Relaxed structures: CoPtAl2

In CoPtAl2, every Pt atom was replaced by Ni, Ru, Rh or Ir. Each began in the structure of CoPtAl2, and the atoms and the lattice relaxed within its symmetry.

CoNiAl2 (P4/mmm), held on the lattice of CoPtAl2, spin-polarized, relaxed in PBE:
{"group": "P4/mmm", "cell": {"a": 2.993, "c": 5.911}, "sites": [["Al", "2g", 0, 0, 0.2436], ["Co", "1c", 0.5, 0.5, 0], ["Ni", "1d", 0.5, 0.5, 0.5]]}
